Relaxed structures: Zr12N15Br

A second Br atom was put on N sites at different distances from the first, in Br-doped Zr3N4. All runs used one cell of 28 atoms, in which the atoms and the lattice relaxed.

Zr12N15Br (R3), relaxed in r2SCAN (our DFT code):
{"group": "R3", "cell": {"a": 9.959, "c": 12.16}, "sites": [["Br", "3a", 0, 0, 0.2066], ["N", "3a", 0, 0, 0.4566], ["N", "3a", 0, 0, 0.689], ["N", "3a", 0, 0, 0.9522], ["N", "9b", 0.0195, 0.4555, 0.0165], ["N", "9b", 0.0349, 0.5725, 0.2639], ["N", "9b", 0.0396, 0.5634, 0.7676], ["N", "9b", 0.0472, 0.4802, 0.5167], ["Zr", "9b", 0.1124, 0.7011, 0.9614], ["Zr", "9b", 0.1584, 0.4412, 0.7068], ["Zr", "9b", 0.1695, 0.4655, 0.2044], ["Zr", "9b", 0.1973, 0.1333, 0.7946]]}

Zr12N15Br (R3), relaxed in PBEsol (our DFT code):
{"group": "R3", "cell": {"a": 9.62, "c": 11.995}, "sites": [["Br", "3a", 0, 0, 0.8184], ["N", "3a", 0, 0, 0.0635], ["N", "3a", 0, 0, 0.3108], ["N", "3a", 0, 0, 0.5581], ["N", "9b", 0.1147, 0.737, 0.558], ["N", "9b", 0.1181, 0.3727, 0.3113], ["N", "9b", 0.1203, 0.38, 0.811], ["N", "9b", 0.1242, 0.7406, 0.062], ["Zr", "9b", 0.0405, 0.8032, 0.7009], ["Zr", "9b", 0.045, 0.2091, 0.4626], ["Zr", "9b", 0.0464, 0.8416, 0.208], ["Zr", "9b", 0.0485, 0.2287, 0.9693]]}

Zr12N15Br (R3), relaxed in SOGGA (VASP):
{"group": "R3", "cell": {"a": 9.577, "c": 11.935}, "sites": [["Br", "3a", 0, 0, 0.823], ["N", "3a", 0, 0, 0.0674], ["N", "3a", 0, 0, 0.3155], ["N", "3a", 0, 0, 0.5639], ["N", "9b", 0.1129, 0.7349, 0.5567], ["N", "9b", 0.1178, 0.3801, 0.8106], ["N", "9b", 0.1179, 0.3759, 0.3104], ["N", "9b", 0.1225, 0.7381, 0.0607], ["Zr", "9b", 0.0421, 0.8089, 0.6991], ["Zr", "9b", 0.0445, 0.8394, 0.2081], ["Zr", "9b", 0.045, 0.2089, 0.4614], ["Zr", "9b", 0.0483, 0.2286, 0.9697]]}

Zr6N7Br (P1), close pair, relaxed in r2SCAN (our DFT code):
28
Lattice="-9.0187 -0.0059 -0.215 0.0046 -6.9601 0.002 0.1989 0.0016 6.6691" pbc="T T T"
Zr -6.76 -6.471 -0.16
Zr -2.252 -3.416 -0.053
N 0.001 -6.489 0.241
N -4.384 -3.49 0.255
Zr -8.776 -4.589 1.138
N -6.645 -5.211 1.476
Br -7.106 -1.735 1.535
Zr -4.354 -5.389 1.606
N -2.013 -5.012 1.568
N -2.257 -2.105 1.623
Zr -1.475 -0.154 1.817
Zr -4.335 -2.028 1.865
N -3.679 -0.075 2.842
N -4.395 -3.721 3.144
Zr -6.662 -3.955 3.174
Zr -2.153 -3.668 3.282
N 0.09 -3.718 3.42
N -0.631 -0.073 3.72
Zr 0.027 -2.024 4.698
Zr -2.836 -0.154 4.745
Br -6.221 -1.734 4.812
N -6.677 -5.21 4.873
N -2.051 -2.104 4.941
Zr 0.05 -5.385 4.958
N -2.291 -5.012 4.996
Zr -4.547 -4.585 5.212
N -4.303 -6.49 6.324
N 0.078 -3.486 6.309

Zr6N7Br (P1), close pair, relaxed in PBEsol (our DFT code):
28
Lattice="-8.9325 -0.0058 -0.2199 0.0045 -6.9196 0.0014 0.2017 0.0022 6.6233" pbc="T T T"
Zr -6.695 -6.445 -0.163
Zr -2.231 -3.39 -0.054
N -0.003 -6.454 0.237
N -4.359 -3.459 0.251
Zr -8.701 -4.569 1.126
N -6.583 -5.184 1.464
N -1.999 -4.982 1.542
Br -7.066 -1.732 1.521
Zr -4.301 -5.352 1.591
N -2.232 -2.101 1.62
Zr -4.307 -2.01 1.849
Zr -1.473 -0.159 1.802
N -3.628 -0.072 2.813
Zr -6.596 -3.926 3.148
N -4.355 -3.697 3.12
Zr -2.13 -3.637 3.257
N 0.096 -3.694 3.395
N -0.637 -0.07 3.701
Zr 0.045 -2.006 4.665
Zr -2.792 -0.159 4.712
N -6.607 -5.183 4.832
Br -6.129 -1.728 4.77
Zr 0.043 -5.348 4.925
N -2.03 -2.1 4.894
N -2.259 -4.981 4.973
Zr -4.49 -4.565 5.17
N -4.253 -6.456 6.28
N 0.099 -3.454 6.264

Zr6N7Br (P1), close pair, relaxed in SOGGA (VASP):
28
Lattice="-8.9089 -0.0062 -0.2238 0.0042 -6.9051 0.0019 0.2044 0.0017 6.6091" pbc="T T T"
Zr -6.678 -6.44 -0.166
Zr -2.225 -3.384 -0.055
N -0.005 -6.447 0.232
N -4.354 -3.447 0.249
Zr -8.677 -4.562 1.12
N -6.566 -5.176 1.459
N -1.995 -4.972 1.534
Br -7.063 -1.731 1.519
Zr -4.29 -5.339 1.587
N -2.227 -2.098 1.618
Zr -4.302 -2 1.842
Zr -1.471 -0.16 1.795
N -3.616 -0.069 2.807
Zr -6.577 -3.914 3.138
N -4.342 -3.686 3.113
Zr -2.123 -3.626 3.25
N 0.096 -3.683 3.386
N -0.634 -0.067 3.691
Zr 0.054 -1.996 4.656
Zr -2.779 -0.16 4.703
N -6.586 -5.175 4.818
Br -6.094 -1.729 4.755
Zr 0.047 -5.335 4.913
N -2.021 -2.098 4.88
N -2.249 -4.971 4.965
Zr -4.476 -4.558 5.155
N 0.108 -3.443 6.25
N -4.236 -6.449 6.27

Zr6N7Br (R3), middle pair, relaxed in r2SCAN (our DFT code):
{"group": "R3", "cell": {"a": 10.521, "c": 12.455}, "sites": [["Br", "3a", 0, 0, 0.2333], ["Br", "3a", 0, 0, 0.4841], ["N", "3a", 0, 0, 0.7208], ["N", "3a", 0, 0, 0.951], ["N", "9b", 0.0095, 0.483, 0.0088], ["N", "9b", 0.0298, 0.473, 0.5102], ["N", "9b", 0.0586, 0.5555, 0.7614], ["N", "9b", 0.1261, 0.7924, 0.5925], ["Zr", "9b", 0.0859, 0.3921, 0.2016], ["Zr", "9b", 0.0986, 0.7067, 0.9623], ["Zr", "9b", 0.1801, 0.7022, 0.4542], ["Zr", "9b", 0.1962, 0.0761, 0.0459]]}

Zr6N7Br (R3), middle pair, relaxed in PBEsol (our DFT code):
{"group": "R3", "cell": {"a": 10.366, "c": 12.199}, "sites": [["Br", "3a", 0, 0, 0.2276], ["Br", "3a", 0, 0, 0.4755], ["N", "3a", 0, 0, 0.7097], ["N", "3a", 0, 0, 0.9441], ["N", "9b", 0.0073, 0.5494, 0.262], ["N", "9b", 0.0185, 0.4819, 0.0132], ["N", "9b", 0.0392, 0.4729, 0.5111], ["N", "9b", 0.0601, 0.5621, 0.7653], ["Zr", "9b", 0.0908, 0.3968, 0.2015], ["Zr", "9b", 0.1006, 0.7065, 0.9608], ["Zr", "9b", 0.186, 0.708, 0.4545], ["Zr", "9b", 0.1981, 0.0748, 0.046]]}

Zr6N7Br (R3), middle pair, relaxed in SOGGA (VASP):
{"group": "R3", "cell": {"a": 10.289, "c": 12.127}, "sites": [["Br", "3a", 0, 0, 0.2239], ["Br", "3a", 0, 0, 0.4706], ["N", "3a", 0, 0, 0.705], ["N", "3a", 0, 0, 0.9426], ["N", "9b", 0.0113, 0.554, 0.263], ["N", "9b", 0.0232, 0.4807, 0.0153], ["N", "9b", 0.0432, 0.4725, 0.5119], ["N", "9b", 0.06, 0.5649, 0.7671], ["Zr", "9b", 0.0943, 0.3996, 0.202], ["Zr", "9b", 0.1028, 0.7072, 0.9604], ["Zr", "9b", 0.1881, 0.7109, 0.4542], ["Zr", "9b", 0.1998, 0.0735, 0.0454]]}
